Relaxed structures: Ru2IrSi3

In Ru2IrSi3, every Ru atom was replaced by Ti or Mo. Each began in the structure of Ru2IrSi3, and the atoms and the lattice relaxed within its symmetry.

Ru2IrSi3 (P4/mmm), relaxed in rev-vdW-DF2 (VASP):
{"group": "P4/mmm", "cell": {"a": 2.971, "c": 8.774}, "sites": [["Ir", "1b", 0, 0, 0.5], ["Ru", "2g", 0, 0, 0.1669], ["Si", "1c", 0.5, 0.5, 0], ["Si", "2h", 0.5, 0.5, 0.3286]]}

Ru2IrSi3 (P4/mmm), relaxed in TM (VASP):
{"group": "P4/mmm", "cell": {"a": 2.951, "c": 8.704}, "sites": [["Ir", "1b", 0, 0, 0.5], ["Ru", "2g", 0, 0, 0.1672], ["Si", "1c", 0.5, 0.5, 0], ["Si", "2h", 0.5, 0.5, 0.3293]]}

Ti2IrSi3 (P4/mmm), relaxed in PBEsol (our DFT code):
{"group": "P4/mmm", "cell": {"a": 2.81, "c": 10.496}, "sites": [["Ir", "1b", 0, 0, 0.5], ["Si", "1c", 0.5, 0.5, 0], ["Si", "2h", 0.5, 0.5, 0.3456], ["Ti", "2g", 0, 0, 0.1757]]}

Ti2IrSi3 (P4/mmm), relaxed in rev-vdW-DF2 (VASP):
{"group": "P4/mmm", "cell": {"a": 2.835, "c": 10.548}, "sites": [["Ir", "1b", 0, 0, 0.5], ["Si", "1c", 0.5, 0.5, 0], ["Si", "2h", 0.5, 0.5, 0.3455], ["Ti", "2g", 0, 0, 0.1757]]}

Ti2IrSi3 (P4/mmm), relaxed in TM (VASP):
{"group": "P4/mmm", "cell": {"a": 2.808, "c": 10.523}, "sites": [["Ir", "1b", 0, 0, 0.5], ["Si", "1c", 0.5, 0.5, 0], ["Si", "2h", 0.5, 0.5, 0.3461], ["Ti", "2g", 0, 0, 0.1758]]}

Mo2IrSi3 (P4/mmm), relaxed in PBEsol (our DFT code):
{"group": "P4/mmm", "cell": {"a": 2.991, "c": 8.999}, "sites": [["Ir", "1b", 0, 0, 0.5], ["Mo", "2g", 0, 0, 0.1672], ["Si", "1c", 0.5, 0.5, 0], ["Si", "2h", 0.5, 0.5, 0.3284]]}

Mo2IrSi3 (P4/mmm), relaxed in rev-vdW-DF2 (VASP):
{"group": "P4/mmm", "cell": {"a": 3.015, "c": 9.048}, "sites": [["Ir", "1b", 0, 0, 0.5], ["Mo", "2g", 0, 0, 0.1669], ["Si", "1c", 0.5, 0.5, 0], ["Si", "2h", 0.5, 0.5, 0.3278]]}

Mo2IrSi3 (P4/mmm), relaxed in TM (VASP):
{"group": "P4/mmm", "cell": {"a": 2.993, "c": 9.013}, "sites": [["Ir", "1b", 0, 0, 0.5], ["Mo", "2g", 0, 0, 0.1676], ["Si", "1c", 0.5, 0.5, 0], ["Si", "2h", 0.5, 0.5, 0.3293]]}

Ti2IrSi3 (P4/mmm), held on the lattice of Ru2IrSi3, relaxed in r2SCAN (our DFT code):
{"group": "P4/mmm", "cell": {"a": 2.956, "c": 8.697}, "sites": [["Ir", "1b", 0, 0, 0.5], ["Si", "1c", 0.5, 0.5, 0], ["Si", "2h", 0.5, 0.5, 0.3351], ["Ti", "2g", 0, 0, 0.1677]]}

Ti2IrSi3 (P4/mmm), held on the lattice of Ru2IrSi3, relaxed in PBEsol (our DFT code):
{"group": "P4/mmm", "cell": {"a": 2.949, "c": 8.71}, "sites": [["Ir", "1b", 0, 0, 0.5], ["Si", "1c", 0.5, 0.5, 0], ["Si", "2h", 0.5, 0.5, 0.334], ["Ti", "2g", 0, 0, 0.1673]]}

Ti2IrSi3 (P4/mmm), held on the lattice of Ru2IrSi3, relaxed in rev-vdW-DF2 (VASP):
{"group": "P4/mmm", "cell": {"a": 2.971, "c": 8.776}, "sites": [["Ir", "1b", 0, 0, 0.5], ["Si", "1c", 0.5, 0.5, 0], ["Si", "2h", 0.5, 0.5, 0.3341], ["Ti", "2g", 0, 0, 0.1675]]}

Ti2IrSi3 (P4/mmm), held on the lattice of Ru2IrSi3, relaxed in TM (VASP):
{"group": "P4/mmm", "cell": {"a": 2.951, "c": 8.704}, "sites": [["Ir", "1b", 0, 0, 0.5], ["Si", "1c", 0.5, 0.5, 0], ["Si", "2h", 0.5, 0.5, 0.3352], ["Ti", "2g", 0, 0, 0.1681]]}
